Crystal record: SrMgAsH (P3m1)

SrMgAsH was modelled from SrZnAsH (P3m1) by replacing Zn by Mg.

How was it computed?
r2SCAN: meta-GGA DFT (VASP), gave the structure
G0W0@HSE06: many-body GW (VASP), at the r2SCAN geometry

Computing times, on virtual CPUs of a shared Intel Xeon server
Method | k-points | One run
r2SCAN (VASP) | 7×7×6 | 97 s on 1 CPU
MGGAC (VASP) | 7×7×6 | 2.1 min on 1 CPU
revTPSS (VASP) | 7×7×6 | 2.4 min on 1 CPU
HSE06 (VASP) | 4×4×3 | 88 s on 1 CPU
G0W0@HSE06 (VASP) | 3×3×2 | 4.7 min on 4 CPUs
RPA@r2SCAN (VASP) | n/a | 55 min on 8 CPUs
One run is the wall time to compute the 4-atom cell from scratch, at fixed geometry with those k-points, plus any analysis of its bands, orbitals and charges, which differs between methods. The RPA's time for a cell covers about twenty starts of its program, on the primitive cell and several k-meshes, which count as one run.

The G0W0@HSE06 k-mesh misses a band edge, which was reached by a step of 0.37 eV along the r2SCAN bands. A mobility here is the drift mobility that phonons alone allow, with no impurities, defects or alloy disorder; a Hall mobility can be 0.6 to 2 times that. It is from the Boltzmann equation at the r2SCAN geometry, with bands fitted to a separate HSE06 run and spin–orbit coupling added. The phonons and couplings are PBEsol's, as the program for them takes no meta-GGA. The phonons are adjusted to match the speeds of sound and zone-centre vibrations of r2SCAN (VASP), and PBEsol's permittivity is lowered by a rule tuned to measured ones. In tests with r2SCAN the mobility was 0.7 to 1.2 times the highest measured one for the purest crystals (Si, Ge, GaAs and InP). Across 33 crystals this ratio was typically 1.3, as it was with PBEsol, and between 0.8 and 5 in four cases out of five. A change of under about 10% can be numerical.

What does the calculation predict?
Band gap (eV): r2SCAN gives 2.09, G0W0@HSE06 gives 2.78
Formation energy (eV/atom): r2SCAN gives −0.954
Volume per atom (Å³): r2SCAN gives 20.35
Electron mobility at 300 K (mean over directions), in cm²/(V s): r2SCAN gives 89

In r2SCAN the gap is indirect; the valence edge is mainly As p and H s. PBEsol in the program Quantum ESPRESSO disagrees on the band gap, giving 1.16 eV. The hybrid M08-HX in the program VASP has no result, as it failed a test of convergence.

What is known of its stability?
At 0 K, r2SCAN finds no imaginary vibration at the zone centre. LDA in the program GPAW relaxes the crystal into a higher symmetry, or very nearly so. The RPA's numerical error is about 5 meV per atom in a crystal with a clear gap and 15 in one without, or at times three times that, so it doesn't resolve smaller differences. In RPA@r2SCAN (VASP), at the r2SCAN geometry, this crystal's formation energy from the elements is −0.924 eV/atom.

Where are the atoms?
Trigonal, P3m1 (No. 156), with a = 4.387 Å, c = 4.883 Å
H 1b (1/3, 2/3, 0.073)
Mg 1b (1/3, 2/3, 0.467)
As 1c (2/3, 1/3, 0.559)
Sr 1a (0, 0, 0.998)